Relaxed structures: Li2CdI4

Biaxial strain was applied to Li2CdI4 in the (001) plane. Positive strain is tensile. The atoms and the rest of the lattice relaxed, so that the only stress is the imposed one.

Li2CdI4 (P-42m), relaxed in r2SCAN (our DFT code):
{"group": "P-42m", "cell": {"a": 6.449, "c": 6.264}, "sites": [["Cd", "1b", 0.5, 0.5, 0.5], ["I", "4n", 0.2419, 0.2419, 0.7477], ["Li", "2e", 0, 0.5, 0]]}

Li2CdI4 (P-42m), relaxed in LDA (our DFT code):
{"group": "P-42m", "cell": {"a": 6.15, "c": 6.096}, "sites": [["Cd", "1b", 0.5, 0.5, 0.5], ["I", "4n", 0.2323, 0.2323, 0.7432], ["Li", "2e", 0, 0.5, 0]]}

Li2CdI4 (P-42m), relaxed in r2SCAN+D3(BJ)-ATM (our DFT code):
{"group": "P-42m", "cell": {"a": 6.363, "c": 6.225}, "sites": [["Cd", "1b", 0.5, 0.5, 0.5], ["I", "4n", 0.2384, 0.2384, 0.7467], ["Li", "2e", 0, 0.5, 0]]}

Li2CdI4 (P-42m), -1.2% biaxial strain in the (001) plane, relaxed in r2SCAN (our DFT code):
{"group": "P-42m", "cell": {"a": 6.372, "c": 6.358}, "sites": [["Cd", "1b", 0.5, 0.5, 0.5], ["I", "4n", 0.2405, 0.2405, 0.7473], ["Li", "2e", 0, 0.5, 0]]}

Li2CdI4 (P-42m), -1.2% biaxial strain in the (001) plane, relaxed in PBEsol (VASP):
{"group": "P-42m", "cell": {"a": 6.254, "c": 6.28}, "sites": [["Cd", "1b", 0.5, 0.5, 0.5], ["I", "4n", 0.2357, 0.2357, 0.7442], ["Li", "2e", 0, 0.5, 0]]}

Li2CdI4 (P-42m), -1.2% biaxial strain in the (001) plane, relaxed in LDA (our DFT code):
{"group": "P-42m", "cell": {"a": 6.077, "c": 6.191}, "sites": [["Cd", "1b", 0.5, 0.5, 0.5], ["I", "4n", 0.2309, 0.2309, 0.7428], ["Li", "2e", 0, 0.5, 0]]}

Li2CdI4 (P-42m), -1.2% biaxial strain in the (001) plane, relaxed in r2SCAN+D3(BJ)-ATM (our DFT code):
{"group": "P-42m", "cell": {"a": 6.287, "c": 6.324}, "sites": [["Cd", "1b", 0.5, 0.5, 0.5], ["I", "4n", 0.2371, 0.2371, 0.7463], ["Li", "2e", 0, 0.5, 0]]}

Li2CdI4 (P-42m), +1.2% biaxial strain in the (001) plane, relaxed in r2SCAN (our DFT code):
{"group": "P-42m", "cell": {"a": 6.527, "c": 6.164}, "sites": [["Cd", "1b", 0.5, 0.5, 0.5], ["I", "4n", 0.2433, 0.2433, 0.7482], ["Li", "2e", 0, 0.5, 0]]}

Li2CdI4 (P-42m), +1.2% biaxial strain in the (001) plane, relaxed in PBEsol (VASP):
{"group": "P-42m", "cell": {"a": 6.406, "c": 6.09}, "sites": [["Cd", "1b", 0.5, 0.5, 0.5], ["I", "4n", 0.239, 0.239, 0.7454], ["Li", "2e", 0, 0.5, 0]]}

Li2CdI4 (P-42m), +1.2% biaxial strain in the (001) plane, relaxed in LDA (our DFT code):
{"group": "P-42m", "cell": {"a": 6.225, "c": 5.996}, "sites": [["Cd", "1b", 0.5, 0.5, 0.5], ["I", "4n", 0.2338, 0.2338, 0.7437], ["Li", "2e", 0, 0.5, 0]]}

Li2CdI4 (P-42m), +1.2% biaxial strain in the (001) plane, relaxed in r2SCAN+D3(BJ)-ATM (our DFT code):
{"group": "P-42m", "cell": {"a": 6.44, "c": 6.122}, "sites": [["Cd", "1b", 0.5, 0.5, 0.5], ["I", "4n", 0.2397, 0.2397, 0.7471], ["Li", "2e", 0, 0.5, 0]]}

Li2CdI4 (P-42m), +2.4% biaxial strain in the (001) plane, relaxed in r2SCAN (our DFT code):
{"group": "P-42m", "cell": {"a": 6.604, "c": 6.062}, "sites": [["Cd", "1b", 0.5, 0.5, 0.5], ["I", "4n", 0.2447, 0.2447, 0.7487], ["Li", "2e", 0, 0.5, 0]]}

Li2CdI4 (P-42m), +2.4% biaxial strain in the (001) plane, relaxed in PBEsol (VASP):
{"group": "P-42m", "cell": {"a": 6.482, "c": 5.989}, "sites": [["Cd", "1b", 0.5, 0.5, 0.5], ["I", "4n", 0.2405, 0.2405, 0.7461], ["Li", "2e", 0, 0.5, 0]]}

Li2CdI4 (P-42m), +2.4% biaxial strain in the (001) plane, relaxed in LDA (our DFT code):
{"group": "P-42m", "cell": {"a": 6.299, "c": 5.894}, "sites": [["Cd", "1b", 0.5, 0.5, 0.5], ["I", "4n", 0.2353, 0.2353, 0.7443], ["Li", "2e", 0, 0.5, 0]]}

Li2CdI4 (P-42m), +2.4% biaxial strain in the (001) plane, relaxed in r2SCAN+D3(BJ)-ATM (our DFT code):
{"group": "P-42m", "cell": {"a": 6.516, "c": 6.016}, "sites": [["Cd", "1b", 0.5, 0.5, 0.5], ["I", "4n", 0.241, 0.241, 0.7475], ["Li", "2e", 0, 0.5, 0]]}

Li2CdI4 (P-42m), +2.4% biaxial strain in the (001) plane, other dimensions held, relaxed in r2SCAN (our DFT code):
{"group": "P-42m", "cell": {"a": 6.604, "c": 6.264}, "sites": [["Cd", "1b", 0.5, 0.5, 0.5], ["I", "4n", 0.2474, 0.2474, 0.7496], ["Li", "2e", 0, 0.5, 0]]}

Li2CdI4 (P-42m), +2.4% biaxial strain in the (001) plane, other dimensions held, relaxed in PBEsol (VASP):
{"group": "P-42m", "cell": {"a": 6.482, "c": 6.186}, "sites": [["Cd", "1b", 0.5, 0.5, 0.5], ["I", "4n", 0.2434, 0.2434, 0.7473], ["Li", "2e", 0, 0.5, 0]]}

Li2CdI4 (P-42m), +2.4% biaxial strain in the (001) plane, other dimensions held, relaxed in LDA (our DFT code):
{"group": "P-42m", "cell": {"a": 6.299, "c": 6.095}, "sites": [["Cd", "1b", 0.5, 0.5, 0.5], ["I", "4n", 0.2379, 0.2379, 0.745], ["Li", "2e", 0, 0.5, 0]]}

Li2CdI4 (P-42m), +2.4% biaxial strain in the (001) plane, other dimensions held, relaxed in r2SCAN+D3(BJ)-ATM (our DFT code):
{"group": "P-42m", "cell": {"a": 6.516, "c": 6.224}, "sites": [["Cd", "1b", 0.5, 0.5, 0.5], ["I", "4n", 0.2437, 0.2437, 0.7483], ["Li", "2e", 0, 0.5, 0]]}
